Relaxed structures: HfZr3O8

One point defect at a time was put into HfZr3O8: Zr vacancy (site 1 of 2); Zr vacancy (site 2 of 2). The perfect cell has 24 atoms. Its lattice was held, and the atoms relaxed.

A neutral Zr vacancy (site 1 of 2) in HfZr3O8 (Pmm2), 24-atom cell, spin-polarized, relaxed in PBE (VASP):
23
Lattice="-3.6149 0 5.2671 3.6149 0 5.2671 0 7.2269 0" pbc="T T T"
Zr 0.012 3.621 0.052
O -0.168 1.628 1.433
O -0.037 5.362 1.618
Zr -1.807 1.958 2.755
O -1.807 7.223 3.638
O 1.807 7.226 3.729
O -1.807 3.76 3.772
O 1.807 3.703 3.873
O -0.187 1.873 4.206
O 0.099 5.449 4.257
Hf -0.041 0.101 5.195
Zr -0.012 3.621 5.319
O -1.807 7.021 6.22
O 1.807 7.091 6.158
O 1.807 3.552 6.428
O -1.807 3.684 6.353
O 0.168 1.628 6.7
O 0.037 5.362 6.886
Zr -1.807 5.409 7.843
Zr 1.807 5.456 7.885
O 0.187 1.873 9.473
O -0.099 5.449 9.524
Hf 0.041 0.101 10.462

A neutral Zr vacancy (site 2 of 2) in HfZr3O8 (Pmm2), 24-atom cell, relaxed in PBE (VASP):
23
Lattice="-3.6149 0 5.2671 3.6149 0 5.2671 0 7.2269 0" pbc="T T T"
O -0.333 5.331 1.374
O -0.15 1.753 1.77
Zr 1.448 5.369 2.51
Zr -1.855 5.731 2.768
O -2.054 3.719 3.423
O 1.985 3.811 3.776
O 2 7.196 3.759
O -1.668 0.324 3.915
O -0.064 5.628 3.979
O 0.915 0.932 4.064
Hf 3.44 0.137 5.379
Hf -0.238 7.003 5.526
O 2.549 2.72 6.369
O 1.689 0.034 6.459
O -2.072 3.631 6.502
O -2.088 7.171 6.474
O -0.173 1.666 6.719
O -0.138 5.573 6.971
Zr 1.455 1.828 7.916
Zr -1.739 2.132 7.881
O -0.041 1.869 9.445
O 0.255 5.743 9.531
Zr 0.145 3.864 10.266
